Crystal record: CaZn3S2Se2 (R3m)

This crystal was built from MgZn3S2Se2 (R3m; itself made from ZnS by substitution) by replacing Mg by Ca.

Structure relaxed by r2SCAN in our DFT code. Also run on that structure: G0W0@HSE06 (VASP). Relaxed separately: PBEsol (our DFT code).

Computing times, on virtual CPUs of a shared AMD EPYC server
Method | k-points | One run
r2SCAN (our DFT code) | 8×8×8 | 2.1 min on 1 CPU
PBEsol (our DFT code) | 8×8×8 | 94 s on 1 CPU
MS0 (VASP) | 8×8×8 | not given
r2SCAN+rVV10 (our DFT code) | 8×8×8 | 62 s on 1 CPU
DD-r2SCANH (VASP) | 4×4×4 | not given
HSE06 (our DFT code) | 4×4×4 | 65 s on 2 CPUs
G0W0@HSE06 (VASP) | 3×3×3 | not given
evGW@r2SCAN (VASP) | 3×3×3 | not given
One run is the wall time to compute the 8-atom cell from scratch, at fixed geometry with those k-points, plus any analysis of its bands, orbitals and charges, which differs between methods. One run of DD-r2SCANH (VASP) leaves out the run for its permittivity. Semilocal runs correct the energies, forces and stresses of HSE06 (our DFT code) for a coarse k-mesh, and a single run's time leaves them out.

A machine-learned potential finds that this structure, once disturbed, distorts and gains at least 39 meV per atom. The G0W0@HSE06 gap is rough, as its basis and k-mesh aren't fully converged. The formation energy's elemental references include the S8 molecule.

data_CaZn3S2Se2
_symmetry_space_group_name_H-M 'R3m'
_symmetry_Int_Tables_number 160
_cell_length_a 3.997
_cell_length_b 3.997
_cell_length_c 40.872
_cell_angle_alpha 90
_cell_angle_beta 90
_cell_angle_gamma 120
loop_
_atom_site_label
_atom_site_fract_x
_atom_site_fract_y
_atom_site_fract_z
Ca1 0 0 0.9952
S1 0 0 0.5197
S2 0 0 0.9278
Zn1 0 0 0.5765
Zn2 0 0 0.4224
Zn3 0 0 0.1694
Se1 0 0 0.3629
Se2 0 0 0.1093

Ca has 1 S at 2.75 and 3 Se at 2.70 Å.

Property | r2SCAN | G0W0@HSE06 | PBEsol
Band gap (eV) | 1.71 | 2.77 | 1.17
Formation energy (eV/atom) | −1.108 | n/a | −0.919
Volume per atom (Å³) | 23.56 | n/a | 23.04
Harmonic-mean electron mass (m_e) | 0.189 | n/a | 0.155
Harmonic-mean hole mass (m_e) | 0.67 | n/a | 0.60
Mean electronic permittivity | 5.37 | n/a | n/a

In r2SCAN the gap is nearly direct; the valence edge is mainly Se p. evGW@r2SCAN tends to overestimate gaps. The self-consistent evGW@r2SCAN in the program VASP gives a band gap of 2.88 eV.

At 0 K, r2SCAN finds a vibration that is very soft or unstable.